Relaxed structures: W3S2Se4

In W3S2Se4, a fraction x of the Se atoms was replaced by Te. Every composition used one cell of 18 atoms with 8 of these sites, and the atoms and the lattice relaxed.

W3S2Se4 (P-6m2), relaxed in r2SCAN+rVV10 (VASP):
{"group": "P-6m2", "cell": {"a": 3.258, "c": 20.007}, "sites": [["S", "2h", "1/3", "2/3", 0.0768], ["Se", "2g", 0, 0, 0.2356], ["Se", "2g", 0, 0, 0.404], ["W", "1a", 0, 0, 0], ["W", "2h", "1/3", "2/3", 0.3198]]}

W3S2Se4 (P-6m2), relaxed in rev-vdW-DF2 (Quantum ESPRESSO):
{"group": "P-6m2", "cell": {"a": 3.255, "c": 19.904}, "sites": [["S", "2i", "2/3", "1/3", 0.0779], ["Se", "2h", "1/3", "2/3", 0.2341], ["Se", "2h", "1/3", "2/3", 0.4051], ["W", "1c", "1/3", "2/3", 0], ["W", "2i", "2/3", "1/3", 0.3196]]}

W3S2Te2Se2 (Imm2), relaxed in rev-vdW-DF2 (Quantum ESPRESSO):
{"group": "Imm2", "cell": {"a": 3.33, "b": 41.265, "c": 5.748}, "sites": [["S", "4d", 0, 0.0371, 0.6653], ["S", "4d", 0, 0.463, 0.6666], ["Se", "4d", 0, 0.1987, 0.9995], ["Se", "4d", 0, 0.3813, 0.9999], ["Te", "4d", 0, 0.1121, 0.0007], ["Te", "4d", 0, 0.2938, 0.0011], ["W", "2a", 0, 0, 0.9992], ["W", "2b", 0, 0.5, 0.9998], ["W", "4d", 0, 0.1589, 0.6658], ["W", "4d", 0, 0.341, 0.6682]]}

W3S2Te4 (P-6m2), relaxed in r2SCAN+rVV10 (VASP):
{"group": "P-6m2", "cell": {"a": 3.403, "c": 21.243}, "sites": [["S", "2g", 0, 0, 0.0703], ["Te", "2i", "2/3", "1/3", 0.2256], ["Te", "2i", "2/3", "1/3", 0.4006], ["W", "1e", "2/3", "1/3", 0], ["W", "2g", 0, 0, 0.3131]]}

W3S2Te4 (started in P-6m2), relaxed in rev-vdW-DF2 (Quantum ESPRESSO):
{"group": "Amm2", "cell": {"a": 21.098, "b": 3.409, "c": 5.905}, "sites": [["S", "4c", 0.0712, 0, 0.3331], ["Te", "4c", 0.2233, 0, 0.0001], ["Te", "4c", 0.4018, 0, 0.0001], ["W", "2a", 0, 0, 0.9999], ["W", "4c", 0.3126, 0, 0.3334]]}
